Relaxed structures: InAl3P4

In InAl3P4, every P atom was replaced by N, As or Sb. Each began in the structure of InAl3P4, and the atoms and the lattice relaxed within its symmetry.

InAl3P4 (Pmm2), relaxed in rev-vdW-DF2 (VASP):
{"group": "Pmm2", "cell": {"a": 3.952, "b": 7.916, "c": 5.588}, "sites": [["Al", "1b", 0, 0.5, 0.0007], ["Al", "2h", 0.5, 0.2579, 0.5002], ["In", "1a", 0, 0, 0.0007], ["P", "1c", 0.5, 0, 0.7175], ["P", "1d", 0.5, 0.5, 0.7581], ["P", "2g", 0, 0.2642, 0.2613]]}

InAl3P4 (Pmm2), relaxed in r2SCAN+D3(BJ)-ATM (our DFT code):
{"group": "Pmm2", "cell": {"a": 3.93, "b": 7.871, "c": 5.558}, "sites": [["Al", "1b", 0, 0.5, 0.0009], ["Al", "2h", 0.5, 0.2578, 0.5002], ["In", "1a", 0, 0, 0.0005], ["P", "1c", 0.5, 0, 0.7181], ["P", "1d", 0.5, 0.5, 0.758], ["P", "2g", 0, 0.2638, 0.261]]}

InAl3N4 (Pmm2), relaxed in rev-vdW-DF2 (VASP):
{"group": "Pmm2", "cell": {"a": 3.197, "b": 6.456, "c": 4.532}, "sites": [["Al", "1b", 0, 0.5, 0.003], ["Al", "2h", 0.5, 0.262, 0.5006], ["In", "1a", 0, 0, 0.0035], ["N", "1c", 0.5, 0, 0.6906], ["N", "1d", 0.5, 0.5, 0.7622], ["N", "2g", 0, 0.2751, 0.2697]]}

InAl3N4 (Pmm2), relaxed in r2SCAN+D3(BJ)-ATM (our DFT code):
{"group": "Pmm2", "cell": {"a": 3.176, "b": 6.416, "c": 4.501}, "sites": [["Al", "1b", 0, 0.5, 0.0035], ["Al", "2h", 0.5, 0.262, 0.5005], ["In", "1a", 0, 0, 0.0035], ["N", "1c", 0.5, 0, 0.691], ["N", "1d", 0.5, 0.5, 0.7622], ["N", "2g", 0, 0.2747, 0.2693]]}

InAl3As4 (Pmm2), relaxed in rev-vdW-DF2 (VASP):
{"group": "Pmm2", "cell": {"a": 4.111, "b": 8.231, "c": 5.808}, "sites": [["Al", "1b", 0, 0.5, 0.0005], ["Al", "2h", 0.5, 0.2576, 0.5002], ["As", "1c", 0.5, 0, 0.7193], ["As", "1d", 0.5, 0.5, 0.7578], ["As", "2g", 0, 0.2636, 0.2607], ["In", "1a", 0, 0, 0.0006]]}

InAl3As4 (Pmm2), relaxed in r2SCAN+D3(BJ)-ATM (our DFT code):
{"group": "Pmm2", "cell": {"a": 4.07, "b": 8.152, "c": 5.755}, "sites": [["Al", "1b", 0, 0.5, 0.0006], ["Al", "2h", 0.5, 0.2575, 0.5002], ["As", "1c", 0.5, 0, 0.7195], ["As", "1d", 0.5, 0.5, 0.7576], ["As", "2g", 0, 0.2634, 0.2606], ["In", "1a", 0, 0, 0.0007]]}

InAl3Sb4 (Pmm2), relaxed in rev-vdW-DF2 (VASP):
{"group": "Pmm2", "cell": {"a": 4.453, "b": 8.911, "c": 6.283}, "sites": [["Al", "1b", 0, 0.5, 0.0001], ["Al", "2h", 0.5, 0.2564, 0.5001], ["In", "1a", 0, 0, 0.0005], ["Sb", "1c", 0.5, 0, 0.7257], ["Sb", "1d", 0.5, 0.5, 0.7567], ["Sb", "2g", 0, 0.2608, 0.2584]]}

InAl3Sb4 (Pmm2), relaxed in r2SCAN+D3(BJ)-ATM (our DFT code):
{"group": "Pmm2", "cell": {"a": 4.414, "b": 8.834, "c": 6.235}, "sites": [["Al", "1b", 0, 0.5, 0.0002], ["Al", "2h", 0.5, 0.2563, 0.5001], ["In", "1a", 0, 0, 0.0005], ["Sb", "1c", 0.5, 0, 0.7257], ["Sb", "1d", 0.5, 0.5, 0.7565], ["Sb", "2g", 0, 0.2608, 0.2584]]}

InAl3As4 (Pmm2), held on the lattice of InAl3P4, relaxed in r2SCAN (our DFT code):
{"group": "Pmm2", "cell": {"a": 3.943, "b": 7.898, "c": 5.577}, "sites": [["Al", "1b", 0, 0.5, 0.999], ["Al", "2h", 0.5, 0.258, 0.5003], ["As", "1c", 0.5, 0, 0.7178], ["As", "1d", 0.5, 0.5, 0.7581], ["As", "2g", 0, 0.2642, 0.2612], ["In", "1a", 0, 0, 0.0022]]}

InAl3As4 (Pmm2), held on the lattice of InAl3P4, relaxed in PBEsol (our DFT code):
{"group": "Pmm2", "cell": {"a": 3.937, "b": 7.879, "c": 5.56}, "sites": [["Al", "1b", 0, 0.5, 0.9988], ["Al", "2h", 0.5, 0.2581, 0.5002], ["As", "1c", 0.5, 0, 0.7184], ["As", "1d", 0.5, 0.5, 0.7582], ["As", "2g", 0, 0.2638, 0.2611], ["In", "1a", 0, 0, 0.0021]]}

InAl3As4 (Pmm2), held on the lattice of InAl3P4, relaxed in rev-vdW-DF2 (VASP):
{"group": "Pmm2", "cell": {"a": 3.952, "b": 7.916, "c": 5.588}, "sites": [["Al", "1b", 0, 0.5, 0.9985], ["Al", "2h", 0.5, 0.2582, 0.5003], ["As", "1c", 0.5, 0, 0.7174], ["As", "1d", 0.5, 0.5, 0.7582], ["As", "2g", 0, 0.2645, 0.2613], ["In", "1a", 0, 0, 0.0026]]}

InAl3As4 (Pmm2), held on the lattice of InAl3P4, relaxed in r2SCAN+D3(BJ)-ATM (our DFT code):
{"group": "Pmm2", "cell": {"a": 3.93, "b": 7.871, "c": 5.558}, "sites": [["Al", "1b", 0, 0.5, 0.9988], ["Al", "2h", 0.5, 0.2581, 0.5003], ["As", "1c", 0.5, 0, 0.7177], ["As", "1d", 0.5, 0.5, 0.7581], ["As", "2g", 0, 0.2643, 0.2612], ["In", "1a", 0, 0, 0.0024]]}

InAl3As4 (Pmm2), held on the lattice of InAl3P4, relaxed in LDA (CP2K):
{"group": "Pmm2", "cell": {"a": 3.908, "b": 7.822, "c": 5.521}, "sites": [["Al", "1b", 0, 0.5, 0.9986], ["Al", "2h", 0.5, 0.2581, 0.5002], ["As", "1c", 0.5, 0, 0.7175], ["As", "1d", 0.5, 0.5, 0.758], ["As", "2g", 0, 0.2646, 0.2615], ["In", "1a", 0, 0, 0.0024]]}
